Relaxed structures: Hf5MnFe4

Films of Hf5MnFe4 with (110) faces were cut to different thicknesses. Each has the bulk's composition, and bare surfaces. The in-plane lattice was held at the bulk's, and all atoms relaxed.

The (110) surface of Hf5MnFe4 (P4/mmm), 4.4 Å film, spin-polarized, relaxed in r2SCAN:
20
Lattice="15.6868 0 0 0 4.4202 0 0 0 15.1929" pbc="T T F"
Hf 0 2.21 6.322
Hf 3.123 2.21 6.343
Hf 6.211 2.21 6.344
Hf 9.476 2.21 6.344
Hf 12.564 2.21 6.343
Fe 1.54 0 6.841
Fe 4.67 0 6.822
Mn 7.843 0 6.758
Fe 11.017 0 6.822
Fe 14.147 0 6.841
Fe 1.54 2.21 8.352
Fe 4.67 2.21 8.371
Mn 7.843 2.21 8.435
Fe 11.017 2.21 8.371
Fe 14.147 2.21 8.352
Hf 3.123 0 8.85
Hf 6.211 0 8.849
Hf 9.476 0 8.849
Hf 12.564 0 8.85
Hf 0 0 8.87

The (110) surface of Hf5MnFe4 (P4/mmm), 4.4 Å film, spin-polarized, relaxed in PBEsol:
20
Lattice="15.5301 0 0 0 4.3856 0 0 0 15.1929" pbc="T T F"
Hf 0 2.193 6.448
Hf 3.074 2.193 6.449
Hf 6.12 2.193 6.425
Hf 9.41 2.193 6.425
Hf 12.456 2.193 6.449
Fe 1.54 0 6.774
Fe 4.63 0 6.773
Mn 7.765 0 6.825
Fe 10.9 0 6.773
Fe 13.99 0 6.774
Fe 1.54 2.193 8.419
Fe 4.63 2.193 8.42
Mn 7.765 2.193 8.368
Fe 10.9 2.193 8.42
Fe 13.99 2.193 8.419
Hf 0 0 8.745
Hf 3.074 0 8.744
Hf 12.456 0 8.744
Hf 6.12 0 8.767
Hf 9.41 0 8.767

The (110) surface of Hf5MnFe4 (P4/mmm), 6.6 Å film, spin-polarized, relaxed in r2SCAN:
30
Lattice="15.6868 0 0 0 4.4202 0 0 0 17.3857" pbc="T T F"
Hf 0 2.21 6.417
Hf 3.087 2.21 6.415
Hf 6.154 2.21 6.384
Hf 9.532 2.21 6.384
Hf 12.6 2.21 6.415
Fe 1.547 0 6.508
Fe 4.645 0 6.53
Fe 11.042 0 6.53
Fe 14.14 0 6.508
Mn 7.843 0 6.577
Hf 0 0 8.693
Hf 3.079 0 8.693
Hf 6.146 0 8.693
Hf 9.541 0 8.693
Hf 12.608 0 8.693
Fe 1.54 2.21 8.693
Fe 4.648 2.21 8.693
Mn 7.843 2.21 8.693
Fe 11.039 2.21 8.693
Fe 14.147 2.21 8.693
Mn 7.843 0 10.808
Fe 1.547 0 10.878
Fe 4.645 0 10.856
Fe 11.042 0 10.856
Fe 14.14 0 10.878
Hf 0 2.21 10.969
Hf 3.087 2.21 10.971
Hf 6.154 2.21 11.002
Hf 9.532 2.21 11.002
Hf 12.6 2.21 10.971

The (110) surface of Hf5MnFe4 (P4/mmm), 6.6 Å film, spin-polarized, relaxed in PBEsol:
30
Lattice="15.5301 0 0 0 4.3856 0 0 0 17.3857" pbc="T T F"
Hf 0 2.193 6.477
Hf 3.07 2.193 6.472
Hf 6.135 2.193 6.452
Hf 9.395 2.193 6.452
Hf 12.46 2.193 6.472
Mn 7.765 0 6.626
Fe 1.547 0 6.651
Fe 4.665 0 6.653
Fe 10.865 0 6.653
Fe 13.983 0 6.651
Hf 0 0 8.693
Hf 3.083 0 8.693
Hf 6.156 0 8.693
Hf 9.374 0 8.693
Hf 12.447 0 8.693
Fe 1.552 2.193 8.693
Fe 4.637 2.193 8.693
Mn 7.765 2.193 8.693
Fe 10.893 2.193 8.693
Fe 13.978 2.193 8.693
Fe 1.547 0 10.735
Fe 4.665 0 10.732
Fe 10.865 0 10.732
Fe 13.983 0 10.735
Mn 7.765 0 10.76
Hf 0 2.193 10.909
Hf 3.07 2.193 10.913
Hf 6.135 2.193 10.934
Hf 9.395 2.193 10.934
Hf 12.46 2.193 10.913

The (110) surface of Hf5MnFe4 (P4/mmm), 8.8 Å film, spin-polarized, relaxed in r2SCAN:
40
Lattice="15.6868 0 0 0 4.4202 0 0 0 19.5786" pbc="T T F"
Hf 6.122 2.21 6.336
Hf 9.565 2.21 6.336
Hf 0 2.21 6.418
Hf 3.081 2.21 6.407
Hf 12.606 2.21 6.407
Fe 1.549 0 6.493
Fe 4.634 0 6.52
Mn 7.843 0 6.533
Fe 11.052 0 6.52
Fe 14.138 0 6.493
Mn 7.843 2.21 8.409
Fe 1.547 2.21 8.626
Fe 4.67 2.21 8.61
Fe 11.016 2.21 8.61
Fe 14.139 2.21 8.626
Hf 0 0 8.69
Hf 3.095 0 8.683
Hf 6.183 0 8.671
Hf 9.504 0 8.671
Hf 12.591 0 8.683
Hf 0 2.21 10.888
Hf 3.095 2.21 10.896
Hf 6.183 2.21 10.908
Hf 9.504 2.21 10.908
Hf 12.591 2.21 10.896
Fe 1.547 0 10.953
Fe 4.67 0 10.969
Fe 11.016 0 10.969
Fe 14.139 0 10.953
Mn 7.843 0 11.169
Mn 7.843 2.21 13.046
Fe 1.549 2.21 13.086
Fe 4.634 2.21 13.059
Fe 11.052 2.21 13.059
Fe 14.138 2.21 13.086
Hf 0 0 13.16
Hf 3.081 0 13.171
Hf 6.122 0 13.243
Hf 9.565 0 13.243
Hf 12.606 0 13.171
